Relaxed structures: SiC

Biaxial strain was applied to SiC in the (001) plane. Positive strain is tensile. The atoms and the rest of the lattice relaxed, so that the only stress is the imposed one.

SiC (F-43m), relaxed in revTPSS (VASP):
{"group": "F-43m", "cell": {"a": 4.357}, "sites": [["C", "4a", 0, 0, 0], ["Si", "4c", 0.25, 0.25, 0.25]]}

SiC (F-43m), -1.2% biaxial strain in the (001) plane, relaxed in PBEsol (Quantum ESPRESSO):
{"group": "I-4m2", "cell": {"a": 3.043, "c": 4.392}, "sites": [["C", "2a", 0, 0, 0], ["Si", "2d", 0, 0.5, 0.75]]}

SiC (F-43m), -1.2% biaxial strain in the (001) plane, relaxed in LDA (ABINIT):
{"group": "I-4m2", "cell": {"a": 3.022, "c": 4.361}, "sites": [["C", "2a", 0, 0, 0], ["Si", "2d", 0, 0.5, 0.75]]}

SiC (F-43m), -1.2% biaxial strain in the (001) plane, relaxed in revTPSS (VASP):
{"group": "I-4m2", "cell": {"a": 3.044, "c": 4.394}, "sites": [["C", "2a", 0, 0, 0], ["Si", "2d", 0, 0.5, 0.75]]}

SiC (F-43m), -2.4% biaxial strain in the (001) plane, relaxed in PBEsol (Quantum ESPRESSO):
{"group": "I-4m2", "cell": {"a": 3.006, "c": 4.428}, "sites": [["C", "2a", 0, 0, 0], ["Si", "2d", 0, 0.5, 0.75]]}

SiC (F-43m), -2.4% biaxial strain in the (001) plane, relaxed in LDA (ABINIT):
{"group": "I-4m2", "cell": {"a": 2.985, "c": 4.396}, "sites": [["C", "2a", 0, 0, 0], ["Si", "2d", 0, 0.5, 0.75]]}

SiC (F-43m), -2.4% biaxial strain in the (001) plane, relaxed in revTPSS (VASP):
{"group": "I-4m2", "cell": {"a": 3.007, "c": 4.429}, "sites": [["C", "2a", 0, 0, 0], ["Si", "2d", 0, 0.5, 0.75]]}

SiC (F-43m), -3.6% biaxial strain in the (001) plane, relaxed in PBEsol (Quantum ESPRESSO):
{"group": "I-4m2", "cell": {"a": 2.969, "c": 4.462}, "sites": [["C", "2a", 0, 0, 0], ["Si", "2d", 0, 0.5, 0.75]]}

SiC (F-43m), -3.6% biaxial strain in the (001) plane, relaxed in LDA (ABINIT):
{"group": "I-4m2", "cell": {"a": 2.949, "c": 4.43}, "sites": [["C", "2a", 0, 0, 0], ["Si", "2d", 0, 0.5, 0.75]]}

SiC (F-43m), -3.6% biaxial strain in the (001) plane, relaxed in revTPSS (VASP):
{"group": "I-4m2", "cell": {"a": 2.97, "c": 4.464}, "sites": [["C", "2a", 0, 0, 0], ["Si", "2d", 0, 0.5, 0.75]]}

SiC (F-43m), -3.6% biaxial strain in the (001) plane, other dimensions held, relaxed in PBEsol (Quantum ESPRESSO):
{"group": "I-4m2", "cell": {"a": 2.969, "c": 4.356}, "sites": [["C", "2a", 0, 0, 0], ["Si", "2d", 0, 0.5, 0.75]]}

SiC (F-43m), -3.6% biaxial strain in the (001) plane, other dimensions held, relaxed in LDA (ABINIT):
{"group": "I-4m2", "cell": {"a": 2.949, "c": 4.326}, "sites": [["C", "2a", 0, 0, 0], ["Si", "2d", 0, 0.5, 0.75]]}

SiC (F-43m), -3.6% biaxial strain in the (001) plane, other dimensions held, relaxed in revTPSS (VASP):
{"group": "I-4m2", "cell": {"a": 2.97, "c": 4.357}, "sites": [["C", "2a", 0, 0, 0], ["Si", "2d", 0, 0.5, 0.75]]}
